Relaxed structures: Sr2ZrO4

In Sr2ZrO4 at 4 GPa, every Zr atom was replaced by Ti, Sn or Pb. Each began in the structure of Sr2ZrO4, and the atoms and the lattice relaxed at 4 GPa within its symmetry.

Sr2SnO4 (I4/mmm), at 4 GPa, relaxed in PBE (VASP):
{"group": "I4/mmm", "cell": {"a": 4.067, "c": 12.59}, "sites": [["O", "4c", 0, 0.5, 0], ["O", "4e", 0, 0, 0.1648], ["Sn", "2a", 0, 0, 0], ["Sr", "4e", 0, 0, 0.3536]]}

Sr2PbO4 (I4/mmm), at 4 GPa, relaxed in PBE (VASP):
{"group": "I4/mmm", "cell": {"a": 4.239, "c": 12.598}, "sites": [["O", "4c", 0, 0.5, 0], ["O", "4e", 0, 0, 0.1708], ["Pb", "2a", 0, 0, 0], ["Sr", "4e", 0, 0, 0.3558]]}
